Relaxed structures: ZrSn2S2Se4

In ZrSn2S2Se4, a fraction x of the S atoms was replaced by Te. Every composition used one cell of 9 atoms with 2 of these sites, and the atoms and the lattice relaxed.

ZrSn2S2Se4 (Cm), relaxed in r2SCAN+D3(BJ) (VASP):
{"group": "Cm", "cell": {"a": 14.089, "b": 3.755, "c": 8.883, "beta": 104.57}, "sites": [["S", "2a", 0.1449, 0, 0.5193], ["S", "2a", 0.4789, 0, 0.1976], ["Se", "2a", 0.0267, 0.5, 0.8092], ["Se", "2a", 0.1926, 0, 0.1307], ["Se", "2a", 0.2975, 0.5, 0.8631], ["Se", "2a", 0.3644, 0.5, 0.4701], ["Sn", "2a", 0.1698, 0.5, 0.3337], ["Sn", "2a", 0.3326, 0, 0.6668], ["Zr", "2a", 0.4926, 0.5, 0.0095]]}

ZrSn2TeSSe4 (Cm), relaxed in rev-vdW-DF2 (VASP):
{"group": "Cm", "cell": {"a": 14.332, "b": 3.784, "c": 9.184, "beta": 104.03}, "sites": [["S", "2a", 0.1415, 0, 0.5327], ["Se", "2a", 0.0352, 0.5, 0.7894], ["Se", "2a", 0.1941, 0, 0.1414], ["Se", "2a", 0.3144, 0.5, 0.8788], ["Se", "2a", 0.358, 0.5, 0.4756], ["Sn", "2a", 0.162, 0.5, 0.3433], ["Sn", "2a", 0.3222, 0, 0.6677], ["Te", "2a", 0.4594, 0, 0.1966], ["Zr", "2a", 0.0133, 0, 0.9747]]}

ZrSn2Te2Se4 (Cm), relaxed in rev-vdW-DF2 (VASP):
{"group": "Cm", "cell": {"a": 14.596, "b": 3.775, "c": 9.661, "beta": 104.9}, "sites": [["Se", "2a", 0.0332, 0.5, 0.8035], ["Se", "2a", 0.1969, 0, 0.1368], ["Se", "2a", 0.3194, 0.5, 0.8738], ["Se", "2a", 0.3595, 0.5, 0.4806], ["Sn", "2a", 0.1679, 0.5, 0.3259], ["Sn", "2a", 0.3279, 0, 0.6708], ["Te", "2a", 0.1233, 0, 0.5399], ["Te", "2a", 0.4599, 0, 0.1863], ["Zr", "2a", 0.012, 0, 0.9824]]}
